Relaxed structures: NbRu2Al

In NbRu2Al, one Al atom in 8 was replaced by Mg, Cr or Pd. All runs used one cell of 32 atoms, in which the atoms and the lattice relaxed.

NbRu2Al (Fm-3m), relaxed in HSE12:
{"group": "Fm-3m", "cell": {"a": 6.116}, "sites": [["Al", "4b", 0, 0, 0.5], ["Nb", "4a", 0, 0, 0], ["Ru", "8c", 0.25, 0.25, 0.25]]}

Mg substituting for Al in NbRu2Al (Fm-3m), 1 in 8, relaxed in r2SCAN:
{"group": "Fm-3m", "cell": {"a": 12.327}, "sites": [["Al", "4a", 0, 0, 0], ["Al", "24d", 0, 0.25, 0.25], ["Mg", "4b", 0, 0, 0.5], ["Nb", "8c", 0.25, 0.25, 0.25], ["Nb", "24e", 0, 0, 0.2499], ["Ru", "32f", 0.1247, 0.1247, 0.1247], ["Ru", "32f", 0.1262, 0.1262, 0.3738]]}

Mg substituting for Al in NbRu2Al (Fm-3m), 1 in 8, relaxed in PBEsol:
{"group": "Fm-3m", "cell": {"a": 12.268}, "sites": [["Al", "4a", 0, 0, 0], ["Al", "24d", 0, 0.25, 0.25], ["Mg", "4b", 0, 0, 0.5], ["Nb", "8c", 0.25, 0.25, 0.25], ["Nb", "24e", 0, 0, 0.25], ["Ru", "32f", 0.1247, 0.1247, 0.1247], ["Ru", "32f", 0.1263, 0.1263, 0.3737]]}

Mg substituting for Al in NbRu2Al (Fm-3m), 1 in 8, relaxed in r2SCAN+rVV10:
{"group": "Fm-3m", "cell": {"a": 12.3}, "sites": [["Al", "4a", 0, 0, 0], ["Al", "24d", 0, 0.25, 0.25], ["Mg", "4b", 0, 0, 0.5], ["Nb", "8c", 0.25, 0.25, 0.25], ["Nb", "24e", 0, 0, 0.2499], ["Ru", "32f", 0.1247, 0.1247, 0.1247], ["Ru", "32f", 0.1262, 0.1262, 0.3738]]}

Mg substituting for Al in NbRu2Al (Fm-3m), 1 in 8, relaxed in HSE06:
{"group": "Fm-3m", "cell": {"a": 12.268}, "sites": [["Al", "4a", 0, 0, 0], ["Al", "24d", 0, 0.25, 0.25], ["Mg", "4b", 0, 0, 0.5], ["Nb", "8c", 0.25, 0.25, 0.25], ["Nb", "24e", 0, 0, 0.25], ["Ru", "32f", 0.1247, 0.1247, 0.1247], ["Ru", "32f", 0.1262, 0.1262, 0.3738]]}

Mg substituting for Al in NbRu2Al (Fm-3m), 1 in 8, relaxed in HSE12:
{"group": "Fm-3m", "cell": {"a": 12.25}, "sites": [["Al", "4a", 0, 0, 0], ["Al", "24d", 0, 0.25, 0.25], ["Mg", "4b", 0, 0, 0.5], ["Nb", "8c", 0.25, 0.25, 0.25], ["Nb", "24e", 0, 0, 0.25], ["Ru", "32f", 0.1247, 0.1247, 0.1247], ["Ru", "32f", 0.1262, 0.1262, 0.3738]]}

Cr substituting for Al in NbRu2Al (Fm-3m), 1 in 8, spin-polarized, relaxed in r2SCAN:
{"group": "Fm-3m", "cell": {"a": 12.315}, "sites": [["Al", "4a", 0, 0, 0], ["Al", "24d", 0, 0.25, 0.25], ["Cr", "4b", 0, 0, 0.5], ["Nb", "8c", 0.25, 0.25, 0.25], ["Nb", "24e", 0, 0, 0.2501], ["Ru", "32f", 0.1252, 0.1252, 0.1252], ["Ru", "32f", 0.1252, 0.1252, 0.3748]]}

Cr substituting for Al in NbRu2Al (Fm-3m), 1 in 8, spin-polarized, relaxed in PBEsol:
{"group": "Fm-3m", "cell": {"a": 12.245}, "sites": [["Al", "4a", 0, 0, 0], ["Al", "24d", 0, 0.25, 0.25], ["Cr", "4b", 0, 0, 0.5], ["Nb", "8c", 0.25, 0.25, 0.25], ["Nb", "24e", 0, 0, 0.2503], ["Ru", "32f", 0.1247, 0.1247, 0.3753], ["Ru", "32f", 0.1254, 0.1254, 0.1254]]}

Cr substituting for Al in NbRu2Al (Fm-3m), 1 in 8, spin-polarized, relaxed in r2SCAN+rVV10:
{"group": "Fm-3m", "cell": {"a": 12.288}, "sites": [["Al", "4a", 0, 0, 0], ["Al", "24d", 0, 0.25, 0.25], ["Cr", "4b", 0, 0, 0.5], ["Nb", "8c", 0.25, 0.25, 0.25], ["Nb", "24e", 0, 0, 0.2502], ["Ru", "32f", 0.1252, 0.1252, 0.3748], ["Ru", "32f", 0.1252, 0.1252, 0.1252]]}

Cr substituting for Al in NbRu2Al (Fm-3m), 1 in 8, spin-polarized, relaxed in HSE06:
{"group": "Fm-3m", "cell": {"a": 12.261}, "sites": [["Al", "4a", 0, 0, 0], ["Al", "24d", 0, 0.25, 0.25], ["Cr", "4b", 0, 0, 0.5], ["Nb", "8c", 0.25, 0.25, 0.25], ["Nb", "24e", 0, 0, 0.2499], ["Ru", "32f", 0.1252, 0.1252, 0.1252], ["Ru", "32f", 0.1254, 0.1254, 0.3746]]}

Cr substituting for Al in NbRu2Al (Fm-3m), 1 in 8, spin-polarized, relaxed in HSE12:
{"group": "Fm-3m", "cell": {"a": 12.246}, "sites": [["Al", "4a", 0, 0, 0], ["Al", "24d", 0, 0.25, 0.25], ["Cr", "4b", 0, 0, 0.5], ["Nb", "8c", 0.25, 0.25, 0.25], ["Nb", "24e", 0, 0, 0.2498], ["Ru", "32f", 0.1251, 0.1251, 0.1251], ["Ru", "32f", 0.1253, 0.1253, 0.3746]]}

Pd substituting for Al in NbRu2Al (Fm-3m), 1 in 8, relaxed in r2SCAN:
{"group": "Fm-3m", "cell": {"a": 12.318}, "sites": [["Al", "4a", 0, 0, 0], ["Al", "24d", 0, 0.25, 0.25], ["Nb", "8c", 0.25, 0.25, 0.25], ["Nb", "24e", 0, 0, 0.2531], ["Pd", "4b", 0, 0, 0.5], ["Ru", "32f", 0.1244, 0.1244, 0.1244], ["Ru", "32f", 0.1281, 0.1281, 0.3719]]}

Pd substituting for Al in NbRu2Al (Fm-3m), 1 in 8, relaxed in PBEsol:
{"group": "Fm-3m", "cell": {"a": 12.259}, "sites": [["Al", "4a", 0, 0, 0], ["Al", "24d", 0, 0.25, 0.25], ["Nb", "8c", 0.25, 0.25, 0.25], ["Nb", "24e", 0, 0, 0.2535], ["Pd", "4b", 0, 0, 0.5], ["Ru", "32f", 0.1244, 0.1244, 0.1244], ["Ru", "32f", 0.1281, 0.1281, 0.3719]]}

Pd substituting for Al in NbRu2Al (Fm-3m), 1 in 8, relaxed in r2SCAN+rVV10:
{"group": "Fm-3m", "cell": {"a": 12.291}, "sites": [["Al", "4a", 0, 0, 0], ["Al", "24d", 0, 0.25, 0.25], ["Nb", "8c", 0.25, 0.25, 0.25], ["Nb", "24e", 0, 0, 0.2532], ["Pd", "4b", 0, 0, 0.5], ["Ru", "32f", 0.1244, 0.1244, 0.1244], ["Ru", "32f", 0.128, 0.128, 0.372]]}

Pd substituting for Al in NbRu2Al (Fm-3m), 1 in 8, relaxed in HSE06:
{"group": "Fm-3m", "cell": {"a": 12.261}, "sites": [["Al", "4a", 0, 0, 0], ["Al", "24d", 0, 0.25, 0.25], ["Nb", "8c", 0.25, 0.25, 0.25], ["Nb", "24e", 0, 0, 0.253], ["Pd", "4b", 0, 0, 0.5], ["Ru", "32f", 0.1245, 0.1245, 0.1245], ["Ru", "32f", 0.1279, 0.1279, 0.3721]]}

Pd substituting for Al in NbRu2Al (Fm-3m), 1 in 8, relaxed in HSE12:
{"group": "Fm-3m", "cell": {"a": 12.244}, "sites": [["Al", "4a", 0, 0, 0], ["Al", "24d", 0, 0.25, 0.25], ["Nb", "8c", 0.25, 0.25, 0.25], ["Nb", "24e", 0, 0, 0.2527], ["Pd", "4b", 0, 0, 0.5], ["Ru", "32f", 0.1245, 0.1245, 0.1245], ["Ru", "32f", 0.1277, 0.1277, 0.3723]]}
